Relaxed structures: Hf3Ge2

Biaxial strain was applied to Hf3Ge2 in the (110) plane. Positive strain is tensile. The atoms and the rest of the lattice relaxed, so that the only stress is the imposed one.

Hf3Ge2 (P4/mbm), -1% biaxial strain in the (110) plane, relaxed in r2SCAN:
{"group": "Cmmm", "cell": {"a": 9.962, "b": 10.136, "c": 3.665}, "sites": [["Ge", "4g", 0.1305, 0.5, 0], ["Ge", "4i", 0, 0.1307, 0], ["Hf", "4e", 0.25, 0.25, 0], ["Hf", "4h", 0.1699, 0, 0.5], ["Hf", "4j", 0, 0.3297, 0.5]]}

Hf3Ge2 (P4/mbm), -1% biaxial strain in the (110) plane, relaxed in PBEsol:
{"group": "Cmmm", "cell": {"a": 9.913, "b": 10.088, "c": 3.617}, "sites": [["Ge", "4g", 0.13, 0.5, 0], ["Ge", "4i", 0, 0.1301, 0], ["Hf", "4e", 0.25, 0.25, 0], ["Hf", "4h", 0.1704, 0, 0.5], ["Hf", "4j", 0, 0.329, 0.5]]}

Hf3Ge2 (P4/mbm), -2% biaxial strain in the (110) plane, relaxed in r2SCAN:
{"group": "Cmmm", "cell": {"a": 9.861, "b": 10.214, "c": 3.628}, "sites": [["Ge", "4g", 0.1302, 0.5, 0], ["Ge", "4i", 0, 0.1306, 0], ["Hf", "4e", 0.25, 0.25, 0], ["Hf", "4h", 0.1696, 0, 0.5], ["Hf", "4j", 0, 0.3293, 0.5]]}

Hf3Ge2 (P4/mbm), -2% biaxial strain in the (110) plane, relaxed in PBEsol:
{"group": "Cmmm", "cell": {"a": 9.813, "b": 10.172, "c": 3.58}, "sites": [["Ge", "4g", 0.1297, 0.5, 0], ["Ge", "4i", 0, 0.13, 0], ["Hf", "4e", 0.25, 0.25, 0], ["Hf", "4h", 0.1701, 0, 0.5], ["Hf", "4j", 0, 0.3286, 0.5]]}

Hf3Ge2 (P4/mbm), -3% biaxial strain in the (110) plane, relaxed in r2SCAN:
{"group": "Cmmm", "cell": {"a": 9.76, "b": 10.3, "c": 3.591}, "sites": [["Ge", "4g", 0.1298, 0.5, 0], ["Ge", "4i", 0, 0.1306, 0], ["Hf", "4e", 0.25, 0.25, 0], ["Hf", "4h", 0.1693, 0, 0.5], ["Hf", "4j", 0, 0.329, 0.5]]}

Hf3Ge2 (P4/mbm), -3% biaxial strain in the (110) plane, relaxed in PBEsol:
{"group": "Cmmm", "cell": {"a": 9.713, "b": 10.26, "c": 3.544}, "sites": [["Ge", "4g", 0.1294, 0.5, 0], ["Ge", "4i", 0, 0.13, 0], ["Hf", "4e", 0.25, 0.25, 0], ["Hf", "4h", 0.1697, 0, 0.5], ["Hf", "4j", 0, 0.3283, 0.5]]}

Hf3Ge2 (P4/mbm), -3% biaxial strain in the (110) plane, other dimensions held, relaxed in r2SCAN:
{"group": "Cmmm", "cell": {"a": 9.76, "b": 10.062, "c": 3.591}, "sites": [["Ge", "4g", 0.1295, 0.5, 0], ["Ge", "4i", 0, 0.1297, 0], ["Hf", "4e", 0.25, 0.25, 0], ["Hf", "4h", 0.1705, 0, 0.5], ["Hf", "4j", 0, 0.3286, 0.5]]}

Hf3Ge2 (P4/mbm), -3% biaxial strain in the (110) plane, other dimensions held, relaxed in PBEsol:
{"group": "Cmmm", "cell": {"a": 9.713, "b": 10.014, "c": 3.544}, "sites": [["Ge", "4g", 0.1291, 0.5, 0], ["Ge", "4i", 0, 0.1293, 0], ["Hf", "4e", 0.25, 0.25, 0], ["Hf", "4h", 0.1708, 0, 0.5], ["Hf", "4j", 0, 0.328, 0.5]]}
